Relaxed structures: In2Ga2SSe3

In In2Ga2SSe3, every In atom was replaced by Li, Ag, Au or Tl. Each began in the structure of In2Ga2SSe3, and the atoms and the lattice relaxed within its symmetry.

Li2Ga2SSe3 (P3m1), unstable to distortion according to a learned potential, relaxed in PBE+D3(BJ) (VASP):
{"group": "P3m1", "cell": {"a": 3.64, "c": 13.882}, "sites": [["Ga", "1a", 0, 0, 0.1874], ["Ga", "1c", "2/3", "1/3", 0.696], ["Li", "1a", 0, 0, 0.4117], ["Li", "1c", "2/3", "1/3", 0.9012], ["S", "1a", 0, 0, 0.8166], ["Se", "1a", 0, 0, 0.5907], ["Se", "1c", "2/3", "1/3", 0.0821], ["Se", "1c", "2/3", "1/3", 0.3143]]}

Ag2Ga2SSe3 (P3m1), unstable to distortion according to a learned potential, relaxed in PBE+D3(BJ) (VASP):
{"group": "P3m1", "cell": {"a": 4.021, "c": 14.108}, "sites": [["Ag", "1a", 0, 0, 0.3396], ["Ag", "1c", "2/3", "1/3", 0.8995], ["Ga", "1a", 0, 0, 0.1643], ["Ga", "1c", "2/3", "1/3", 0.5883], ["S", "1a", 0, 0, 0.8338], ["Se", "1a", 0, 0, 0.6696], ["Se", "1c", "2/3", "1/3", 0.0805], ["Se", "1c", "2/3", "1/3", 0.4246]]}

Au2Ga2SSe3 (P3m1), unstable to distortion according to a learned potential, relaxed in PBE+D3(BJ) (VASP):
{"group": "P3m1", "cell": {"a": 4.018, "c": 13.859}, "sites": [["Au", "1a", 0, 0, 0.3363], ["Au", "1c", "2/3", "1/3", 0.8609], ["Ga", "1a", 0, 0, 0.1565], ["Ga", "1c", "2/3", "1/3", 0.6803], ["S", "1a", 0, 0, 0.8842], ["Se", "1a", 0, 0, 0.6043], ["Se", "1c", "2/3", "1/3", 0.0788], ["Se", "1c", "2/3", "1/3", 0.3988]]}

Tl2Ga2SSe3 (P3m1), relaxed in PBE+D3(BJ) (VASP):
{"group": "P3m1", "cell": {"a": 3.904, "c": 16.135}, "sites": [["Ga", "1a", 0, 0, 0.1603], ["Ga", "1c", "2/3", "1/3", 0.667], ["S", "1a", 0, 0, 0.9118], ["Se", "1a", 0, 0, 0.5986], ["Se", "1c", "2/3", "1/3", 0.0921], ["Se", "1c", "2/3", "1/3", 0.4156], ["Tl", "1a", 0, 0, 0.3237], ["Tl", "1c", "2/3", "1/3", 0.8309]]}

Au2Ga2SSe3 (P3m1), held on the lattice of In2Ga2SSe3, relaxed in PBE+D3(BJ) (VASP):
{"group": "P3m1", "cell": {"a": 3.855, "c": 16.26}, "sites": [["Au", "1a", 0, 0, 0.3448], ["Au", "1c", "2/3", "1/3", 0.818], ["Ga", "1a", 0, 0, 0.1919], ["Ga", "1c", "2/3", "1/3", 0.6633], ["S", "1a", 0, 0, 0.8558], ["Se", "1a", 0, 0, 0.5921], ["Se", "1c", "2/3", "1/3", 0.1208], ["Se", "1c", "2/3", "1/3", 0.4132]]}
